Relaxed structures: HfZrO4

One point defect at a time was put into HfZrO4: Zr vacancy; Hf vacancy; Zr-on-Hf antisite. The perfect cell has 24 atoms. Its lattice was held, and the atoms relaxed.

A neutral Zr vacancy in HfZrO4 (P-4m2), 24-atom cell, spin-polarized, relaxed in PBE (VASP):
{"group": "I-4m2", "cell": {"a": 7.211, "c": 10.509}, "sites": [["Hf", "8g", 0.2485, 0.2485, 0.5], ["O", "8i", 0, 0.2231, 0.4019], ["O", "8i", 0, 0.2323, 0.8968], ["O", "8i", 0, 0.2468, 0.1359], ["O", "8i", 0, 0.2638, 0.6448], ["Zr", "2d", 0, 0.5, 0.75], ["Zr", "4e", 0, 0, 0.2605]]}

A neutral Hf vacancy in HfZrO4 (P-4m2), 24-atom cell, spin-polarized, relaxed in PBE (VASP):
{"group": "I-4m2", "cell": {"a": 7.211, "c": 10.509}, "sites": [["Hf", "2b", 0, 0, 0.5], ["Hf", "4f", 0, 0.5, 0.5105], ["O", "8i", 0, 0.2365, 0.6024], ["O", "8i", 0, 0.2559, 0.1106], ["O", "8i", 0, 0.2673, 0.3539], ["O", "8i", 0, 0.2783, 0.8495], ["Zr", "8h", 0.2479, 0.2521, 0.75]]}

A neutral Zr-on-Hf antisite in HfZrO4 (P-4m2), 24-atom cell, relaxed in PBE (VASP):
{"group": "I-4m2", "cell": {"a": 7.211, "c": 10.509}, "sites": [["Hf", "2b", 0, 0, 0.5], ["Hf", "4f", 0, 0.5, 0.5008], ["O", "8i", 0, 0.2477, 0.3482], ["O", "8i", 0, 0.2505, 0.5962], ["O", "8i", 0, 0.2505, 0.8481], ["O", "8i", 0, 0.252, 0.0972], ["Zr", "2a", 0, 0, 0], ["Zr", "8h", 0.2498, 0.2502, 0.25]]}
